Relaxed structures: Ta2VO6

In Ta2VO6, one V atom in 4 was replaced by Nb, In or Bi. All runs used one cell of 36 atoms, in which the atoms and the lattice relaxed.

Ta2VO6 (P42/mnm), spin-polarized, not the ground state, relaxed in r2SCAN+rVV10:
{"group": "P4_2/mnm", "cell": {"a": 4.759, "c": 9.088}, "sites": [["O", "4f", 0.1894, 0.8106, 0.5], ["O", "8j", 0.2041, 0.7959, 0.1742], ["Ta", "4e", 0, 0, 0.3304], ["V", "2a", 0, 0, 0]]}

Ta2VO6 (P42/mnm), spin-polarized, not the ground state, relaxed in revPBE0:
{"group": "P4_2/mnm", "cell": {"a": 4.797, "c": 9.178}, "sites": [["O", "4f", 0.1848, 0.8152, 0.5], ["O", "8j", 0.2054, 0.7946, 0.1784], ["Ta", "4e", 0, 0, 0.3305], ["V", "2a", 0, 0, 0]]}

Nb substituting for V in Ta2VO6 (P42/mnm), 1 in 4, spin-polarized, not the ground state, relaxed in r2SCAN:
{"group": "Immm", "cell": {"a": 6.783, "b": 6.849, "c": 18.033}, "sites": [["Nb", "2a", 0, 0, 0], ["O", "4e", 0.1918, 0.5, 0.5], ["O", "4f", 0.1893, 0.5, 0], ["O", "8l", 0, 0.1886, 0.2501], ["O", "8l", 0, 0.207, 0.4125], ["O", "8l", 0, 0.2117, 0.0862], ["O", "8m", 0.2046, 0.5, 0.163], ["O", "8m", 0.2056, 0.5, 0.3373], ["Ta", "4i", 0, 0, 0.1625], ["Ta", "4i", 0, 0, 0.3335], ["Ta", "4j", 0, 0.5, 0.0849], ["Ta", "4j", 0, 0.5, 0.4122], ["V", "2c", 0, 0, 0.5], ["V", "4j", 0, 0.5, 0.2497]]}

Nb substituting for V in Ta2VO6 (P42/mnm), 1 in 4, spin-polarized, not the ground state, relaxed in PBEsol:
{"group": "Immm", "cell": {"a": 6.775, "b": 6.83, "c": 17.755}, "sites": [["Nb", "2a", 0, 0, 0], ["O", "4e", 0.1971, 0.5, 0.5], ["O", "4f", 0.1935, 0.5, 0], ["O", "8l", 0, 0.1949, 0.2509], ["O", "8l", 0, 0.2055, 0.4154], ["O", "8l", 0, 0.2111, 0.085], ["O", "8m", 0.2035, 0.5, 0.1657], ["O", "8m", 0.2054, 0.5, 0.3345], ["Ta", "4i", 0, 0, 0.1631], ["Ta", "4i", 0, 0, 0.3338], ["Ta", "4j", 0, 0.5, 0.0857], ["Ta", "4j", 0, 0.5, 0.4122], ["V", "2c", 0, 0, 0.5], ["V", "4j", 0, 0.5, 0.2504]]}

Nb substituting for V in Ta2VO6 (P42/mnm), 1 in 4, spin-polarized, not the ground state, relaxed in r2SCAN+rVV10:
{"group": "Immm", "cell": {"a": 6.765, "b": 6.829, "c": 17.998}, "sites": [["Nb", "2a", 0, 0, 0], ["O", "4e", 0.1922, 0.5, 0.5], ["O", "4f", 0.1899, 0.5, 0], ["O", "8l", 0, 0.1896, 0.2502], ["O", "8l", 0, 0.2069, 0.4128], ["O", "8l", 0, 0.2116, 0.0861], ["O", "8m", 0.2045, 0.5, 0.1632], ["O", "8m", 0.2055, 0.5, 0.3369], ["Ta", "4i", 0, 0, 0.1627], ["Ta", "4i", 0, 0, 0.3335], ["Ta", "4j", 0, 0.5, 0.0849], ["Ta", "4j", 0, 0.5, 0.4122], ["V", "2c", 0, 0, 0.5], ["V", "4j", 0, 0.5, 0.2497]]}

Nb substituting for V in Ta2VO6 (P42/mnm), 1 in 4, spin-polarized, not the ground state, relaxed in HSE06:
{"group": "Immm", "cell": {"a": 6.782, "b": 6.855, "c": 18.068}, "sites": [["Nb", "2a", 0, 0, 0], ["O", "4e", 0.1912, 0.5, 0.5], ["O", "4f", 0.1869, 0.5, 0], ["O", "8l", 0, 0.1849, 0.2493], ["O", "8l", 0, 0.2079, 0.4109], ["O", "8l", 0, 0.2118, 0.0863], ["O", "8m", 0.2055, 0.5, 0.1617], ["O", "8m", 0.206, 0.5, 0.3387], ["Ta", "4i", 0, 0, 0.1616], ["Ta", "4i", 0, 0, 0.3332], ["Ta", "4j", 0, 0.5, 0.0847], ["Ta", "4j", 0, 0.5, 0.4124], ["V", "2c", 0, 0, 0.5], ["V", "4j", 0, 0.5, 0.2495]]}

Nb substituting for V in Ta2VO6 (P42/mnm), 1 in 4, spin-polarized, not the ground state, relaxed in revPBE0:
{"group": "Immm", "cell": {"a": 6.808, "b": 6.884, "c": 18.151}, "sites": [["Nb", "2a", 0, 0, 0], ["O", "4e", 0.1906, 0.5, 0.5], ["O", "4f", 0.1861, 0.5, 0], ["O", "8l", 0, 0.1837, 0.2491], ["O", "8l", 0, 0.2081, 0.4104], ["O", "8l", 0, 0.212, 0.0866], ["O", "8m", 0.2057, 0.5, 0.1612], ["O", "8m", 0.2062, 0.5, 0.3392], ["Ta", "4i", 0, 0, 0.1614], ["Ta", "4i", 0, 0, 0.3331], ["Ta", "4j", 0, 0.5, 0.0847], ["Ta", "4j", 0, 0.5, 0.4125], ["V", "2c", 0, 0, 0.5], ["V", "4j", 0, 0.5, 0.2494]]}

In substituting for V in Ta2VO6 (P42/mnm), 1 in 4, spin-polarized, not the ground state, relaxed in r2SCAN:
{"group": "Immm", "cell": {"a": 6.763, "b": 6.767, "c": 18.404}, "sites": [["In", "2a", 0, 0, 0], ["O", "4e", 0.1848, 0.5, 0.5], ["O", "4f", 0.1866, 0.5, 0], ["O", "8l", 0, 0.1886, 0.2518], ["O", "8l", 0, 0.2035, 0.0907], ["O", "8l", 0, 0.2035, 0.4132], ["O", "8m", 0.2031, 0.5, 0.1625], ["O", "8m", 0.2042, 0.5, 0.3379], ["Ta", "4i", 0, 0, 0.1712], ["Ta", "4i", 0, 0, 0.3381], ["Ta", "4j", 0, 0.5, 0.0854], ["Ta", "4j", 0, 0.5, 0.4133], ["V", "2c", 0, 0, 0.5], ["V", "4j", 0, 0.5, 0.2501]]}

In substituting for V in Ta2VO6 (P42/mnm), 1 in 4, spin-polarized, not the ground state, relaxed in PBEsol:
{"group": "Immm", "cell": {"a": 6.753, "b": 6.755, "c": 18.114}, "sites": [["In", "2a", 0, 0, 0], ["O", "4g", 0, 0.3139, 0], ["O", "4h", 0, 0.3093, 0.5], ["O", "8l", 0, 0.2958, 0.1646], ["O", "8l", 0, 0.296, 0.3342], ["O", "8m", 0.1979, 0, 0.253], ["O", "8m", 0.2044, 0, 0.4169], ["O", "8m", 0.2049, 0, 0.0916], ["Ta", "4i", 0, 0, 0.174], ["Ta", "4i", 0, 0, 0.3388], ["Ta", "4j", 0, 0.5, 0.0872], ["Ta", "4j", 0, 0.5, 0.414], ["V", "2c", 0, 0, 0.5], ["V", "4j", 0, 0.5, 0.25]]}

In substituting for V in Ta2VO6 (P42/mnm), 1 in 4, spin-polarized, not the ground state, relaxed in r2SCAN+rVV10:
{"group": "Immm", "cell": {"a": 6.743, "b": 6.748, "c": 18.371}, "sites": [["In", "2a", 0, 0, 0], ["O", "4e", 0.1853, 0.5, 0.5], ["O", "4f", 0.1873, 0.5, 0], ["O", "8l", 0, 0.1896, 0.2519], ["O", "8l", 0, 0.2035, 0.0907], ["O", "8l", 0, 0.2036, 0.4136], ["O", "8m", 0.2032, 0.5, 0.1628], ["O", "8m", 0.2042, 0.5, 0.3376], ["Ta", "4i", 0, 0, 0.1715], ["Ta", "4i", 0, 0, 0.3381], ["Ta", "4j", 0, 0.5, 0.0854], ["Ta", "4j", 0, 0.5, 0.4133], ["V", "2c", 0, 0, 0.5], ["V", "4j", 0, 0.5, 0.2501]]}

Bi substituting for V in Ta2VO6 (P42/mnm), 1 in 4, spin-polarized, not the ground state, relaxed in r2SCAN:
{"group": "Immm", "cell": {"a": 6.8, "b": 6.827, "c": 18.571}, "sites": [["Bi", "2a", 0, 0, 0], ["O", "4g", 0, 0.3259, 0], ["O", "4h", 0, 0.317, 0.5], ["O", "8l", 0, 0.295, 0.1622], ["O", "8l", 0, 0.2951, 0.3377], ["O", "8m", 0.1883, 0, 0.2546], ["O", "8m", 0.2041, 0, 0.4137], ["O", "8m", 0.2082, 0, 0.0985], ["Ta", "4i", 0, 0, 0.1746], ["Ta", "4i", 0, 0, 0.3395], ["Ta", "4j", 0, 0.5, 0.088], ["Ta", "4j", 0, 0.5, 0.4131], ["V", "2c", 0, 0, 0.5], ["V", "4j", 0, 0.5, 0.2499]]}

Bi substituting for V in Ta2VO6 (P42/mnm), 1 in 4, spin-polarized, not the ground state, relaxed in PBEsol:
{"group": "Immm", "cell": {"a": 6.786, "b": 6.811, "c": 18.295}, "sites": [["Bi", "2a", 0, 0, 0], ["O", "4g", 0, 0.325, 0], ["O", "4h", 0, 0.3139, 0.5], ["O", "8l", 0, 0.295, 0.1645], ["O", "8l", 0, 0.2951, 0.3345], ["O", "8m", 0.1965, 0, 0.2557], ["O", "8m", 0.2048, 0, 0.4172], ["O", "8m", 0.2094, 0, 0.0991], ["Ta", "4i", 0, 0, 0.1773], ["Ta", "4i", 0, 0, 0.3407], ["Ta", "4j", 0, 0.5, 0.0885], ["Ta", "4j", 0, 0.5, 0.4124], ["V", "2c", 0, 0, 0.5], ["V", "4j", 0, 0.5, 0.2498]]}

Bi substituting for V in Ta2VO6 (P42/mnm), 1 in 4, spin-polarized, not the ground state, relaxed in r2SCAN+rVV10:
{"group": "Immm", "cell": {"a": 6.779, "b": 6.806, "c": 18.538}, "sites": [["Bi", "2a", 0, 0, 0], ["O", "4g", 0, 0.3256, 0], ["O", "4h", 0, 0.3163, 0.5], ["O", "8l", 0, 0.295, 0.1624], ["O", "8l", 0, 0.2952, 0.3373], ["O", "8m", 0.1892, 0, 0.2548], ["O", "8m", 0.204, 0, 0.4141], ["O", "8m", 0.2082, 0, 0.0985], ["Ta", "4i", 0, 0, 0.1748], ["Ta", "4i", 0, 0, 0.3396], ["Ta", "4j", 0, 0.5, 0.088], ["Ta", "4j", 0, 0.5, 0.4131], ["V", "2c", 0, 0, 0.5], ["V", "4j", 0, 0.5, 0.2499]]}
